CoRh2Ni3Al6 (Pmm2)

This crystal was built from RuRh2Ni3Al6 (Pmm2; itself made from RhAl by substitution) by replacing Ru by Co.

The geometry is from PBEsol (VASP, 450 eV cutoff) under symmetry constraints. Values from the machine-learned potential SevenNet-0 follow a separate relaxation.

Computing times, on virtual CPUs of a shared server
Method | k-points | One run
PBEsol (VASP) | 11×6×4 | 3.2 min on 16 CPUs
SevenNet-0 | n/a | under 1 s on 1 CPU
One run is the wall time to compute the 12-atom cell from scratch, at fixed geometry with those k-points, plus any analysis of its bands, orbitals and charges, which differs between methods.

The density of states is a broadened average over interpolated bands, and can be 20% or more from the value at the Fermi level itself. The spins were started parallel, and another order may lie lower.

The crystal is orthorhombic (Pmm2). Its primitive cell in extended XYZ format, in Å:
12
Lattice="2.8691 0 0 0 5.7412 0 0 0 8.8922" pbc="T T T"
Al 0 4.245 0.062
Al 0 1.496 0.062
Al 0 4.313 5.93
Al 0 1.428 5.93
Al 0 4.336 2.9
Al 0 1.405 2.9
Ni 1.435 2.871 7.413
Ni 1.435 0 4.429
Ni 1.435 0 1.447
Co 1.435 2.871 1.507
Rh 1.435 0 7.459
Rh 1.435 2.871 4.423

Property | PBEsol | SevenNet-0
Formation energy (eV/atom) | −0.777 | −0.795
Spin moment per atom (μB) | 0.04 | n/a
Volume per atom (Å³) | 12.21 | 12.58
Bulk modulus (GPa) | n/a | 160
Density of states within 0.4 eV of E_F (states/eV per atom) | 0.50 | n/a

It has no band gap in PBEsol.

At 0 K, SevenNet-0 finds no imaginary vibration in a supercell of 24 atoms.